Computed properties of ScAgZn4 (P63mc)

ScAgZn4 was modelled from ScZn2 (P63/mmc) by replacing 50% of the Sc by Ag in an ordered pattern.

r2SCAN: meta-GGA DFT (our DFT code), gave the structure
HSE06: hybrid DFT (our DFT code), relaxed for itself
PBEsol: plane-wave DFT (our DFT code), relaxed for itself
PET-OMat-S: machine-learned potential, relaxed for itself

Computing times, on virtual CPUs of a shared Intel Xeon server
Method | k-points | One run
r2SCAN (our DFT code) | 7×7×4 | 2.5 min on 1 CPU
r2SCAN (VASP) | 7×7×4 | not given
PBEsol (our DFT code) | 7×7×4 | 79 s on 1 CPU
r2SCAN+SOC (our DFT code) | 7×7×4 | 3.9 min on 2 CPUs
r2SCAN-L (VASP) | 7×7×4 | not given
HSE06 (our DFT code) | 7×7×4 | 2.5 min on 8 CPUs
HSE03 (our DFT code) | 7×7×4 | 2.1 min on 8 CPUs
PET-OMat-S | n/a | under 1 s on 1 CPU
One run is the wall time to compute the 12-atom cell from scratch, at fixed geometry with those k-points, plus any analysis of its bands, orbitals and charges, which differs between methods.

HSE06 tends to make a metal's bands too wide and its moments too large, so a GGA is often nearer to measurement. The density of states is a broadened average over interpolated bands, and can be 20% or more from the value at the Fermi level itself.

The crystal is hexagonal (P63mc). Its primitive cell in fractional coordinates:
a, b, c = 5.07, 5.07, 8.496 Å; α, β, γ = 90°, 90°, 120°
Ag 0.3333 0.6667 0.0743
Ag 0.6667 0.3333 0.5743
Sc 0.6667 0.3333 0.9431
Sc 0.3333 0.6667 0.4431
Zn 0 0 0.9917
Zn 0 0 0.4917
Zn 0.8299 0.6599 0.2469
Zn 0.1701 0.3401 0.7469
Zn 0.1701 0.8299 0.7469
Zn 0.8299 0.1701 0.2469
Zn 0.3401 0.1701 0.2469
Zn 0.6599 0.8299 0.7469

Method | Formation energy (eV/atom) | Volume per atom (Å³) | Bulk modulus (GPa) | Density of states within 0.4 eV of E_F (states/eV per atom)
r2SCAN | −0.219 | 15.76 | n/a | 0.48
HSE06 | −0.196 | 16.37 | n/a | 0.41
PBEsol | −0.220 | 15.42 | n/a | 0.51
PET-OMat-S | −0.203 | 16.39 | 79 | n/a

It has no band gap in r2SCAN, and the states at the Fermi level are mainly Sc d and Zn p. It has none in HSE06 or HSE03 either.

At 0 K, PET-OMat-S finds no imaginary vibration in a supercell of 48 atoms.